Computed properties of WAs2 (I4/mmm)

WAs2 was built from WSi2 (I4/mmm) by replacing Si by As.

PBE: plane-wave DFT (VASP), gave the structure
PET-OMAD-S: machine-learned potential, relaxed for itself

Computing times, on virtual CPUs of a shared server
Method | k-points | One run
PBE (VASP) | 11×11×11 | 1.8 min on 1 CPU
r2SCAN (VASP) | 11×11×11 | 7.4 min on 1 CPU
PET-OMAD-S | n/a | under 1 s on 1 CPU
One run is the wall time to compute the 3-atom cell from scratch, at fixed geometry with those k-points, plus any analysis of its bands, orbitals and charges, which differs between methods.

The cell's proportions changed by 54% as it relaxed. A machine-learned potential finds that this structure, once disturbed, distorts and gains at least 59 meV per atom. The density of states is a broadened average over interpolated bands, and can be 20% or more from the value at the Fermi level itself. The Fermi velocity is from interpolated bands, which at times puts it 10 to 20% too low.

The crystal is tetragonal (I4/mmm). Its primitive cell in extended XYZ format, in Å:
3
Lattice="0 -3.1148 0 -3.1148 0 0 1.5574 -1.5574 -5.8624" pbc="T T T"
As -1.557 -1.557 -1.527
As 0 -3.115 -4.335
W 0 0 0

At 0 K, PBE finds no imaginary vibration at the zone centre, though local-orbital PBE in the program CP2K finds almost no stiffness against one strain. In PBE it is unstable against its elements.

Formation energy (eV/atom): PBE gives 0.216, PET-OMAD-S gives 0.168
Volume per atom (Å³): PBE gives 18.96, PET-OMAD-S gives 18.35
Density of states at E_F (states/eV per atom): PBE gives 0.80
Highest phonon at Γ (cm⁻¹): PBE gives 182, PET-OMAD-S gives 178
Mean Fermi velocity (10⁵ m/s): PBE gives 4.8

It has no band gap in PBE, and the states at the Fermi level are mainly W d and As p.

A sample of this composition has been made, with a cell that fits C2/m (Taylor et al., 1965).